Computed properties of Ag7AuCd2Sb (Cm)

This crystal was modelled from Au8Ga2Sb (C2/m) by replacing 87.5% of the Au by Ag in an ordered pattern, then replacing Ga by Cd.

How was it computed?
The geometry is from r2SCAN (our DFT code, 500 eV cutoff) under symmetry constraints. Values from PBEsol (our DFT code) and the machine-learned potential MACE-MPA-0 follow a separate relaxation.

Computing times, on virtual CPUs of a shared AMD EPYC server
Method | k-points | One run
r2SCAN (our DFT code) | 8×5×8 | 3.7 min on 2 CPUs
r2SCAN (VASP) | 8×5×8 | not given
PBEsol (our DFT code) | 8×5×8 | 3.4 min on 1 CPU
rMS-RPBEl (VASP) | 8×5×8 | not given
HSE06 (our DFT code) | 8×5×8 | 4.1 min on 16 CPUs
MACE-MPA-0 | n/a | under 1 s on 1 CPU
One run is the wall time to compute the 11-atom cell from scratch, at fixed geometry with those k-points, plus any analysis of its bands, orbitals and charges, which differs between methods.

The density of states is a broadened average over interpolated bands, and can be 20% or more from the value at the Fermi level itself.

What does the calculation predict?
Method | Formation energy (eV/atom) | Volume per atom (Å³) | Bulk modulus (GPa) | Density of states within 0.4 eV of E_F (states/eV per atom)
r2SCAN | −0.033 | 18.54 | n/a | 0.26
PBEsol | −0.048 | 17.85 | n/a | 0.27
MACE-MPA-0 | −0.046 | 19.19 | 74 | n/a

It has no band gap in r2SCAN. It has none in HSE06 either.

What is known of its stability?
At 0 K, MACE-MPA-0 finds no imaginary vibration in a supercell of 44 atoms.

Where are the atoms?
Monoclinic, Cm (No. 8), with a = 14.949 Å, b = 4.262 Å, c = 6.672 Å, β = 106.4°
Cd 2a (0.7235, 0, 0.643), 2a (0.2778, 0, 0.361)
Sb 2a (0.9995, 0, 0.994)
Au 2a (0.9069, 0, 0.542)
Ag 2a (0.0922, 0, 0.457), 2a (0.8171, 0, 0.093), 2a (0.1830, 0, 0.911), 2a (0.6401, 0, 0.186), 2a (0.3588, 0, 0.819), 2a (0.5439, 0, 0.717), 2a (0.4572, 0, 0.278)